Relaxed structures: InSe

One point defect at a time was put into strained InSe: In-on-Se antisite (site 1 of 2); H interstitial. The perfect cell has 32 atoms. Its lattice was held, and the atoms relaxed.

InSe (P-6m2), under -2% of biaxial strain in the (0001) plane, relaxed in PBE+D3(BJ) (GPAW):
{"group": "P-6m2", "cell": {"a": 3.944, "c": 16.8}, "sites": [["In", "2g", 0, 0, 0.0826], ["In", "2i", "2/3", "1/3", 0.4174], ["Se", "2g", 0, 0, 0.3382], ["Se", "2h", "1/3", "2/3", 0.1619]]}

A neutral In-on-Se antisite (site 1 of 2) in InSe (P-6m2), under -2% of biaxial strain in the (0001) plane, 32-atom cell, spin-polarized, relaxed in PBE+D3(BJ) (GPAW):
{"group": "P3m1", "cell": {"a": 7.888, "c": 16.8}, "sites": [["In", "1a", 0, 0, 0.4173], ["In", "1a", 0, 0, 0.5846], ["In", "1b", "1/3", "2/3", 0.795], ["In", "1c", "2/3", "1/3", 0.0828], ["In", "1c", "2/3", "1/3", 0.9173], ["In", "3d", 0.0008, 0.5004, 0.4186], ["In", "3d", 0.1646, 0.3292, 0.0836], ["In", "3d", 0.1757, 0.3514, 0.917], ["In", "3d", 0.5008, 0.0017, 0.5839], ["Se", "1b", "1/3", "2/3", 0.1609], ["Se", "1c", "2/3", "1/3", 0.3404], ["Se", "1c", "2/3", "1/3", 0.6643], ["Se", "3d", 0.1674, 0.3349, 0.3391], ["Se", "3d", 0.1685, 0.337, 0.6657], ["Se", "3d", 0.3307, 0.1653, 0.8403], ["Se", "3d", 0.336, 0.168, 0.1643]]}

A neutral H interstitial in InSe (P-6m2), under -2% of biaxial strain in the (0001) plane, 32-atom cell, spin-polarized, relaxed in PBE+D3(BJ) (GPAW):
{"group": "P-6m2", "cell": {"a": 7.888, "c": 16.8}, "sites": [["H", "1c", "1/3", "2/3", 0], ["In", "2g", 0, 0, 0.417], ["In", "2h", "1/3", "2/3", 0.1124], ["In", "6n", 0.003, 0.5015, 0.4176], ["In", "6n", 0.3354, 0.1677, 0.083], ["Se", "2g", 0, 0, 0.1605], ["Se", "2i", "2/3", "1/3", 0.3412], ["Se", "6n", 0.1666, 0.3333, 0.3373], ["Se", "6n", 0.5103, 0.0205, 0.17]]}
